Crystal record: Zn2GeSe2S2 (Fmm2)

This crystal was modelled from Zn2GeS4 (I-42m) by making a 1 + 1 superlattice of S and Se (001) planes (on the ordered crystal's own axes).

We optimised the atoms and lattice with plane-wave LDA in Quantum ESPRESSO, keeping the symmetry. We then ran the hybrid HSE06@PBE (GPAW) and PBE+D3+U (VASP; U = 5 eV on Zn d) on the result.

Computing times, on virtual CPUs of a shared server
Method | k-points | One run
LDA (Quantum ESPRESSO) | 6×6×6 | 2.1 min on 4 CPUs
PBE+D3+U (VASP) | 6×6×6 | not given
SCAN (VASP) | 6×6×6 | not given
HSE06@PBE (GPAW) | 3×3×3 | not given
One run is the wall time to compute the 7-atom cell from scratch, at fixed geometry with those k-points, plus any analysis of its bands, orbitals and charges, which differs between methods.

The HSE06@PBE k-mesh misses a band edge, which was reached by a step of 0.31 eV along the LDA bands. The formation energy's elemental references include the S8 molecule.

The crystal is orthorhombic (Fmm2). Its primitive cell in extended XYZ format, in Å:
7
Lattice="5.418 -0.0769 0 -0.0769 5.418 0 2.6705 2.6705 5.079" pbc="T T T"
Se 3.91 3.91 3.921
Se 6.773 6.773 3.921
S 1.315 4.026 1.184
S 4.026 1.315 1.184
Zn 5.38 2.632 2.494
Zn 2.632 5.38 2.494
Ge 2.671 2.671 0.038

Zn has 2 S at 2.30 and 2 Se at 2.41 Å; Ge has 2 S at 2.23 and 2 Se at 2.35 Å.

Band gap (eV): LDA gives 1.72, HSE06@PBE gives 2.82, PBE+D3+U gives 1.96
Formation energy (eV/atom): LDA gives −0.569
Volume per atom (Å³): LDA gives 21.29
Harmonic-mean hole mass (m_e): LDA gives 0.34

In LDA the gap is direct; the valence edge is mainly Se p and S p.

At 0 K, the machine-learned potential PET-MAD-S 1.6+D3(BJ) finds no imaginary vibration in a supercell of 56 atoms.